Relaxed structures: Mn3Fe3Co2Ni4

The amount of Pt in Mn3Fe3Co2Ni4 was varied, by putting it in place of one Ni atom (site 1 of 4) in cells of 24 and 12 atoms. In each cell the atoms and the lattice relaxed.

Pt substituting for Ni (site 1 of 4) in Mn3Fe3Co2Ni4 (P4mm), 12.5% Pt, spin-polarized, relaxed in PBEsol:
24
Lattice="-2.456 2.456 0 -2.456 -2.456 0 2.456 0 21.2628" pbc="T T T"
Pt -1.228 -1.228 1.864
Ni -1.228 1.228 1.88
Mn -2.456 0 3.743
Mn 0 0 3.743
Co -1.228 -1.228 5.426
Co -1.228 1.228 5.41
Mn -2.456 0 7.175
Mn 0 0 7.175
Co -1.228 -1.228 8.802
Co -1.228 1.228 8.799
Fe -2.456 0 10.572
Fe 0 0 10.572
Ni -1.228 -1.228 12.343
Ni -1.228 1.228 12.343
Fe -2.456 0 14.114
Fe 0 0 14.114
Ni -1.228 -1.228 15.909
Ni -1.228 1.228 15.907
Mn -2.456 0 17.656
Mn 0 0 17.656
Ni -1.228 -1.228 19.409
Ni -1.228 1.228 19.413
Fe -2.456 0 21.196
Fe 0 0 21.196

Pt substituting for Ni (site 1 of 4) in Mn3Fe3Co2Ni4 (P4mm), 25% Pt, spin-polarized, relaxed in PBEsol:
12
Lattice="2.5051 0 0 0 2.5051 0 0 0 21.0661" pbc="T T T"
Pt 1.253 1.253 1.862
Mn 0 0 3.78
Co 1.253 1.253 5.42
Mn 0 0 7.161
Co 1.253 1.253 8.747
Fe 0 0 10.488
Ni 1.253 1.253 12.227
Fe 0 0 13.966
Ni 1.253 1.253 15.715
Mn 0 0 17.449
Ni 1.253 1.253 19.189
Fe 0 0 20.925
